Relaxed structures: CsAgPbF6

In CsAgPbF6, every Cs atom was replaced by Li, K or Rb. Each began in the structure of CsAgPbF6, and the atoms and the lattice relaxed within its symmetry.

CsAgPbF6 (P312), relaxed in BEEF-vdW (VASP):
{"group": "P312", "cell": {"a": 6.384, "c": 6.131}, "sites": [["Ag", "1d", "1/3", "2/3", 0.5], ["Cs", "1a", 0, 0, 0], ["F", "6l", 0.4025, 0.0485, 0.696], ["Pb", "1f", "2/3", "1/3", 0.5]]}

CsAgPbF6 (P312), relaxed in AM05 (VASP):
{"group": "P312", "cell": {"a": 6.177, "c": 6.254}, "sites": [["Ag", "1d", "1/3", "2/3", 0.5], ["Cs", "1a", 0, 0, 0], ["F", "6l", 0.3975, 0.0419, 0.6909], ["Pb", "1f", "2/3", "1/3", 0.5]]}

CsAgPbF6 (P312), relaxed in r2SCAN+SOC (our DFT code):
{"group": "P312", "cell": {"a": 6.152, "c": 6.181}, "sites": [["Ag", "1d", "1/3", "2/3", 0.5], ["Cs", "1a", 0, 0, 0], ["F", "6l", 0.3987, 0.0454, 0.6909], ["Pb", "1f", "2/3", "1/3", 0.5]]}

CsAgPbF6 (P312), relaxed in optB88-vdW (SIESTA) (doubtful: it relaxed to a cell whose proportions differ from the given one's by over 8%):
{"group": "P312", "cell": {"a": 6.303, "c": 5.74}, "sites": [["Ag", "1d", "1/3", "2/3", 0.5], ["Cs", "1a", 0, 0, 0], ["F", "6l", 0.4019, 0.0391, 0.7103], ["Pb", "1f", "2/3", "1/3", 0.5]]}

LiAgPbF6 (P312), relaxed in PBEsol (our DFT code):
{"group": "P312", "cell": {"a": 5.655, "c": 4.64}, "sites": [["Ag", "1d", "1/3", "2/3", 0.5], ["F", "6l", 0.3433, 0.0421, 0.7524], ["Li", "1a", 0, 0, 0], ["Pb", "1f", "2/3", "1/3", 0.5]]}

LiAgPbF6 (P312), relaxed in BEEF-vdW (VASP):
{"group": "P312", "cell": {"a": 5.814, "c": 4.745}, "sites": [["Ag", "1d", "1/3", "2/3", 0.5], ["F", "6l", 0.3449, 0.0462, 0.7511], ["Li", "1a", 0, 0, 0], ["Pb", "1f", "2/3", "1/3", 0.5]]}

LiAgPbF6 (P312), relaxed in AM05 (VASP):
{"group": "P312", "cell": {"a": 5.702, "c": 4.698}, "sites": [["Ag", "1d", "1/3", "2/3", 0.5], ["F", "6l", 0.3448, 0.0414, 0.7501], ["Li", "1a", 0, 0, 0], ["Pb", "1f", "2/3", "1/3", 0.5]]}

LiAgPbF6 (P312), relaxed in r2SCAN+SOC (our DFT code):
{"group": "P312", "cell": {"a": 5.649, "c": 4.599}, "sites": [["Ag", "1d", "1/3", "2/3", 0.5], ["F", "6l", 0.3433, 0.0453, 0.7533], ["Li", "1a", 0, 0, 0], ["Pb", "1f", "2/3", "1/3", 0.5]]}

LiAgPbF6 (P312), relaxed in HSE06 (our DFT code):
{"group": "P312", "cell": {"a": 5.736, "c": 4.672}, "sites": [["Ag", "1d", "1/3", "2/3", 0.5], ["F", "6l", 0.3508, 0.0504, 0.7474], ["Li", "1a", 0, 0, 0], ["Pb", "1f", "2/3", "1/3", 0.5]]}

LiAgPbF6 (P312), relaxed in optB88-vdW (SIESTA):
{"group": "P312", "cell": {"a": 5.787, "c": 4.505}, "sites": [["Ag", "1d", "1/3", "2/3", 0.5], ["F", "6l", 0.3394, 0.0335, 0.7598], ["Li", "1a", 0, 0, 0], ["Pb", "1f", "2/3", "1/3", 0.5]]}

KAgPbF6 (P312), relaxed in PBEsol (our DFT code):
{"group": "P312", "cell": {"a": 6.051, "c": 5.409}, "sites": [["Ag", "1d", "1/3", "2/3", 0.5], ["F", "6l", 0.3829, 0.0426, 0.715], ["K", "1a", 0, 0, 0], ["Pb", "1f", "2/3", "1/3", 0.5]]}

KAgPbF6 (P312), relaxed in BEEF-vdW (VASP):
{"group": "P312", "cell": {"a": 6.303, "c": 5.296}, "sites": [["Ag", "1d", "1/3", "2/3", 0.5], ["F", "6l", 0.388, 0.0484, 0.7212], ["K", "1a", 0, 0, 0], ["Pb", "1f", "2/3", "1/3", 0.5]]}

KAgPbF6 (P312), relaxed in AM05 (VASP):
{"group": "P312", "cell": {"a": 6.091, "c": 5.524}, "sites": [["Ag", "1d", "1/3", "2/3", 0.5], ["F", "6l", 0.3838, 0.042, 0.7121], ["K", "1a", 0, 0, 0], ["Pb", "1f", "2/3", "1/3", 0.5]]}

KAgPbF6 (P312), relaxed in r2SCAN+SOC (our DFT code):
{"group": "P312", "cell": {"a": 6.092, "c": 5.26}, "sites": [["Ag", "1d", "1/3", "2/3", 0.5], ["F", "6l", 0.3853, 0.0458, 0.7187], ["K", "1a", 0, 0, 0], ["Pb", "1f", "2/3", "1/3", 0.5]]}

KAgPbF6 (P312), relaxed in HSE06 (our DFT code):
{"group": "P312", "cell": {"a": 6.15, "c": 5.399}, "sites": [["Ag", "1d", "1/3", "2/3", 0.5], ["F", "6l", 0.3886, 0.051, 0.7122], ["K", "1a", 0, 0, 0], ["Pb", "1f", "2/3", "1/3", 0.5]]}

KAgPbF6 (P312), relaxed in optB88-vdW (SIESTA):
{"group": "P312", "cell": {"a": 6.232, "c": 5.004}, "sites": [["Ag", "1d", "1/3", "2/3", 0.5], ["F", "6l", 0.3836, 0.0392, 0.7321], ["K", "1a", 0, 0, 0], ["Pb", "1f", "2/3", "1/3", 0.5]]}

RbAgPbF6 (P312), relaxed in PBEsol (our DFT code):
{"group": "P312", "cell": {"a": 6.089, "c": 5.759}, "sites": [["Ag", "1d", "1/3", "2/3", 0.5], ["F", "6l", 0.3893, 0.0425, 0.7038], ["Pb", "1f", "2/3", "1/3", 0.5], ["Rb", "1a", 0, 0, 0]]}

RbAgPbF6 (P312), relaxed in BEEF-vdW (VASP):
{"group": "P312", "cell": {"a": 6.359, "c": 5.62}, "sites": [["Ag", "1d", "1/3", "2/3", 0.5], ["F", "6l", 0.3959, 0.0486, 0.7106], ["Pb", "1f", "2/3", "1/3", 0.5], ["Rb", "1a", 0, 0, 0]]}

RbAgPbF6 (P312), relaxed in AM05 (VASP):
{"group": "P312", "cell": {"a": 6.135, "c": 5.851}, "sites": [["Ag", "1d", "1/3", "2/3", 0.5], ["F", "6l", 0.3906, 0.0419, 0.702], ["Pb", "1f", "2/3", "1/3", 0.5], ["Rb", "1a", 0, 0, 0]]}

RbAgPbF6 (P312), relaxed in r2SCAN+SOC (our DFT code):
{"group": "P312", "cell": {"a": 6.122, "c": 5.685}, "sites": [["Ag", "1d", "1/3", "2/3", 0.5], ["F", "6l", 0.3918, 0.0456, 0.7049], ["Pb", "1f", "2/3", "1/3", 0.5], ["Rb", "1a", 0, 0, 0]]}

RbAgPbF6 (P312), relaxed in HSE06 (our DFT code):
{"group": "P312", "cell": {"a": 6.197, "c": 5.748}, "sites": [["Ag", "1d", "1/3", "2/3", 0.5], ["F", "6l", 0.3953, 0.0511, 0.7011], ["Pb", "1f", "2/3", "1/3", 0.5], ["Rb", "1a", 0, 0, 0]]}

RbAgPbF6 (P312), relaxed in optB88-vdW (SIESTA) (doubtful: it relaxed to a cell whose proportions differ from the given one's by over 8%):
{"group": "P312", "cell": {"a": 6.282, "c": 5.318}, "sites": [["Ag", "1d", "1/3", "2/3", 0.5], ["F", "6l", 0.3926, 0.0394, 0.7217], ["Pb", "1f", "2/3", "1/3", 0.5], ["Rb", "1a", 0, 0, 0]]}

RbAgPbF6 (P312), held on the lattice of CsAgPbF6, relaxed in r2SCAN (our DFT code):
{"group": "P312", "cell": {"a": 6.154, "c": 6.184}, "sites": [["Ag", "1d", "1/3", "2/3", 0.5], ["F", "6l", 0.3922, 0.0477, 0.6904], ["Pb", "1f", "2/3", "1/3", 0.5], ["Rb", "1a", 0, 0, 0]]}

RbAgPbF6 (P312), held on the lattice of CsAgPbF6, relaxed in PBEsol (our DFT code):
{"group": "P312", "cell": {"a": 6.127, "c": 6.165}, "sites": [["Ag", "1d", "1/3", "2/3", 0.5], ["F", "6l", 0.3909, 0.0443, 0.692], ["Pb", "1f", "2/3", "1/3", 0.5], ["Rb", "1a", 0, 0, 0]]}

RbAgPbF6 (P312), held on the lattice of CsAgPbF6, relaxed in BEEF-vdW (VASP):
{"group": "P312", "cell": {"a": 6.384, "c": 6.127}, "sites": [["Ag", "1d", "1/3", "2/3", 0.5], ["F", "6l", 0.3956, 0.0514, 0.6958], ["Pb", "1f", "2/3", "1/3", 0.5], ["Rb", "1a", 0, 0, 0]]}

RbAgPbF6 (P312), held on the lattice of CsAgPbF6, relaxed in AM05 (VASP):
{"group": "P312", "cell": {"a": 6.176, "c": 6.255}, "sites": [["Ag", "1d", "1/3", "2/3", 0.5], ["F", "6l", 0.3928, 0.0439, 0.6906], ["Pb", "1f", "2/3", "1/3", 0.5], ["Rb", "1a", 0, 0, 0]]}

RbAgPbF6 (P312), held on the lattice of CsAgPbF6, relaxed in r2SCAN+SOC (our DFT code):
{"group": "P312", "cell": {"a": 6.152, "c": 6.18}, "sites": [["Ag", "1d", "1/3", "2/3", 0.5], ["F", "6l", 0.3924, 0.0478, 0.6904], ["Pb", "1f", "2/3", "1/3", 0.5], ["Rb", "1a", 0, 0, 0]]}

RbAgPbF6 (P312), held on the lattice of CsAgPbF6, relaxed in HSE06 (our DFT code):
{"group": "P312", "cell": {"a": 6.242, "c": 6.187}, "sites": [["Ag", "1d", "1/3", "2/3", 0.5], ["F", "6l", 0.3976, 0.0532, 0.6887], ["Pb", "1f", "2/3", "1/3", 0.5], ["Rb", "1a", 0, 0, 0]]}

RbAgPbF6 (P312), held on the lattice of CsAgPbF6, relaxed in optB88-vdW (SIESTA) (doubtful: it relaxed to a cell whose proportions differ from the given one's by over 8%):
{"group": "P312", "cell": {"a": 6.302, "c": 5.74}, "sites": [["Ag", "1d", "1/3", "2/3", 0.5], ["F", "6l", 0.3917, 0.0419, 0.7078], ["Pb", "1f", "2/3", "1/3", 0.5], ["Rb", "1a", 0, 0, 0]]}
